Be4Zn2S3Se3 (P3m1)

Be4Zn2S3Se3 was modelled from Cd4Zn2S3Se3 (P3m1; itself made from CdSe by substitution) by replacing Cd by Hg, then replacing Hg by Be.

The geometry is from r2SCAN (500 eV cutoff) under symmetry constraints. Values from the hybrid HSE06, PBEsol and the machine-learned potential PET-OMAD-S follow a separate relaxation.

Computing times, on virtual CPUs of a shared AMD EPYC server
Method | k-points | One run
r2SCAN | 8×8×2 | 37 s on 1 CPU
PBEsol | 8×8×2 | 27 s on 1 CPU
r2SCAN+SOC | 8×8×2 | 53 s on 2 CPUs
HISS | 4×4×1 | 61 s on 1 CPU
HSE06 | 4×4×1 | 48 s on 1 CPU
PET-OMAD-S | n/a | under 1 s on 1 CPU
One run is the wall time to compute the 12-atom cell from scratch, at fixed geometry with those k-points, plus any analysis of its bands, orbitals and charges, which differs between methods. Semilocal runs correct the energies, forces and stresses of HISS and HSE06 for a coarse k-mesh, and a single run's time leaves them out.

The formation energy's elemental references include the S8 molecule. The HSE06 k-mesh is coarse, which can put its gap about 0.1 eV off.

The crystal is trigonal (P3m1). Its primitive cell in POSCAR format:
Be4Zn2S3Se3
1.0
-1.8299 -3.1695 0
3.6598 0 0
0 0 18.1756
S Zn Se Be
3 2 3 4
Direct
0 0 0.6394
0 0 0.9433
0.6667 0.3333 0.7916
0 0 0.5124
0.6667 0.3333 0.9921
0 0 0.2905
0.6667 0.3333 0.126
0.6667 0.3333 0.4541
0 0 0.1674
0.6667 0.3333 0.3319
0.6667 0.3333 0.6755
0 0 0.8277

At 0 K, r2SCAN finds no imaginary vibration at the zone centre.

Property | r2SCAN | HSE06 | PBEsol | PET-OMAD-S
Band gap (eV) | 2.66 | 3.15 | 2.06 | n/a
Formation energy (eV/atom) | −0.971 | −0.950 | −0.830 | −0.834
Volume per atom (Å³) | 17.57 | 17.57 | 17.23 | 17.26
Mean static permittivity | n/a | n/a | 8.2 | n/a
Bulk modulus (GPa) | n/a | n/a | 80 | 78
Harmonic-mean electron mass (m_e) | 0.425 | 0.427 | 0.415 | n/a
Harmonic-mean hole mass (m_e) | 0.49 | 0.47 | 0.45 | n/a

In r2SCAN the gap is indirect; the valence edge is mainly Se p.